Relaxed structures: Ti3MoRh2

Films of Ti3MoRh2 with (110) faces were cut to different thicknesses. Each has the bulk's composition, and bare surfaces. The in-plane lattice was held at the bulk's, and all atoms relaxed.

The (110) surface of Ti3MoRh2 (P4/mmm), 4.4 Å film, relaxed in r2SCAN:
12
Lattice="9.2787 0 0 0 4.4099 0 0 0 15.1909" pbc="T T F"
Ti 0 2.205 6.506
Mo 4.639 0 6.571
Ti 3.113 2.205 6.555
Ti 6.166 2.205 6.555
Rh 1.485 0 6.674
Rh 7.794 0 6.674
Rh 1.485 2.205 8.517
Rh 7.794 2.205 8.517
Ti 3.113 0 8.636
Ti 6.166 0 8.636
Mo 4.639 2.205 8.62
Ti 0 0 8.685

The (110) surface of Ti3MoRh2 (P4/mmm), 4.4 Å film, relaxed in PBEsol:
12
Lattice="9.2007 0 0 0 4.3805 0 0 0 15.1909" pbc="T T F"
Ti 0 2.19 6.503
Ti 3.085 2.19 6.546
Ti 6.115 2.19 6.546
Mo 4.6 0 6.604
Rh 1.477 0 6.681
Rh 7.724 0 6.681
Rh 1.477 2.19 8.51
Rh 7.724 2.19 8.51
Ti 3.085 0 8.645
Ti 6.115 0 8.645
Mo 4.6 2.19 8.586
Ti 0 0 8.688

The (110) surface of Ti3MoRh2 (P4/mmm), 6.6 Å film, relaxed in r2SCAN:
18
Lattice="9.2787 0 0 0 4.4099 0 0 0 17.3817" pbc="T T F"
Mo 4.639 0 6.462
Ti 0 2.205 6.475
Ti 3.094 2.205 6.539
Ti 6.184 2.205 6.539
Rh 1.505 0 6.67
Rh 7.774 0 6.67
Ti 0 0 8.691
Ti 3.123 0 8.691
Ti 6.156 0 8.691
Rh 1.474 2.205 8.691
Mo 4.639 2.205 8.691
Rh 7.805 2.205 8.691
Rh 1.505 0 10.712
Rh 7.774 0 10.712
Ti 3.094 2.205 10.843
Ti 6.184 2.205 10.843
Mo 4.639 0 10.92
Ti 0 2.205 10.907

The (110) surface of Ti3MoRh2 (P4/mmm), 6.6 Å film, relaxed in PBEsol:
18
Lattice="9.2007 0 0 0 4.3805 0 0 0 17.3817" pbc="T T F"
Mo 4.6 0 6.494
Ti 0 2.19 6.485
Ti 3.069 2.19 6.547
Ti 6.132 2.19 6.547
Rh 1.496 0 6.675
Rh 7.704 0 6.675
Ti 0 0 8.691
Ti 3.094 0 8.691
Ti 6.107 0 8.691
Rh 1.465 2.19 8.691
Mo 4.6 2.19 8.691
Rh 7.736 2.19 8.691
Rh 1.496 0 10.706
Rh 7.704 0 10.706
Ti 3.069 2.19 10.834
Ti 6.132 2.19 10.834
Mo 4.6 0 10.888
Ti 0 2.19 10.896

The (110) surface of Ti3MoRh2 (P4/mmm), 8.8 Å film, relaxed in r2SCAN:
24
Lattice="9.2787 0 0 0 4.4099 0 0 0 19.5726" pbc="T T F"
Mo 4.639 0 6.451
Ti 0 2.205 6.458
Ti 3.085 2.205 6.53
Ti 6.194 2.205 6.53
Rh 1.494 0 6.682
Rh 7.785 0 6.682
Ti 0 0 8.676
Ti 3.126 0 8.652
Ti 6.153 0 8.652
Rh 1.482 2.205 8.688
Mo 4.639 2.205 8.659
Rh 7.797 2.205 8.688
Rh 1.482 0 10.884
Mo 4.639 0 10.914
Rh 7.797 0 10.884
Ti 0 2.205 10.897
Ti 3.126 2.205 10.92
Ti 6.153 2.205 10.92
Rh 1.494 2.205 12.89
Rh 7.785 2.205 12.89
Ti 3.085 0 13.042
Ti 6.194 0 13.042
Ti 0 0 13.115
Mo 4.639 2.205 13.122

The (110) surface of Ti3MoRh2 (P4/mmm), 8.8 Å film, relaxed in PBEsol:
24
Lattice="9.2007 0 0 0 4.3805 0 0 0 19.5726" pbc="T T F"
Mo 4.6 0 6.498
Ti 0 2.19 6.472
Ti 3.059 2.19 6.547
Ti 6.142 2.19 6.547
Rh 1.486 0 6.693
Rh 7.715 0 6.693
Ti 0 0 8.681
Ti 3.098 0 8.666
Ti 6.103 0 8.666
Rh 1.473 2.19 8.693
Mo 4.6 2.19 8.669
Rh 7.728 2.19 8.693
Rh 1.473 0 10.88
Mo 4.6 0 10.903
Rh 7.728 0 10.88
Ti 0 2.19 10.892
Ti 3.098 2.19 10.907
Ti 6.103 2.19 10.907
Rh 1.486 2.19 12.88
Rh 7.715 2.19 12.88
Ti 3.059 0 13.025
Ti 6.142 0 13.025
Ti 0 0 13.101
Mo 4.6 2.19 13.075
